Crystal record: Zr2AsN (P4/mmm)

Zr2AsN was derived from NbN (Fm-3m) by replacing Nb by Zr, then replacing 50% of the N by As in an ordered pattern.

We optimised the atoms and lattice with plane-wave r2SCAN in our DFT code, keeping the symmetry. For comparison we relaxed it with PBEsol (our DFT code) and the machine-learned potential PET-OMat-S.

Computing times, on virtual CPUs of a shared Intel Xeon (Granite Rapids) server
Method | k-points | One run
r2SCAN (our DFT code) | 11×11×8 | 41 s on 1 CPU
r2SCAN (VASP) | 11×11×8 | not given
PBEsol (our DFT code) | 11×11×8 | 32 s on 1 CPU
r2SCAN (our DFT code, second run) | 11×11×8 | 18 s on 1 CPU
PET-OMat-S | n/a | under 1 s on 1 CPU
One run is the wall time to compute the 4-atom cell from scratch, at fixed geometry with those k-points, plus any analysis of its bands, orbitals and charges, which differs between methods.

The Fermi velocity is from interpolated bands, which at times puts it 10 to 20% too low. The density of states is a broadened average over interpolated bands, and can be 20% or more from the value at the Fermi level itself.

Formation energy (eV/atom): r2SCAN gives −1.030, PBEsol gives −0.966, PET-OMat-S gives −0.913
Volume per atom (Å³): r2SCAN gives 16.49, PBEsol gives 16.06, PET-OMat-S gives 16.61
Bulk modulus (GPa): PBEsol gives 166, PET-OMat-S gives 162
Density of states at E_F (states/eV per atom): r2SCAN gives 0.43, PBEsol gives 0.42
Shear modulus (GPa): PBEsol gives 90, PET-OMat-S gives 86
Debye temperature from elasticity (K): PBEsol gives 471, PET-OMat-S gives 463
Highest phonon at Γ (cm⁻¹): PBEsol gives 358, PET-OMat-S gives 351
Mean Fermi velocity (10⁵ m/s): r2SCAN gives 7.6, PBEsol gives 7.5

It has no band gap in r2SCAN, and the states at the Fermi level are mainly Zr d.

At 0 K, PBEsol finds it unstable, with imaginary vibration at the zone centre (down to 132i cm⁻¹).

Tetragonal, P4/mmm (No. 123), with a = 3.596 Å, c = 5.102 Å
As 1a (0, 0, 0)
N 1d (1/2, 1/2, 1/2)
Zr 1b (0, 0, 1/2), 1c (1/2, 1/2, 0)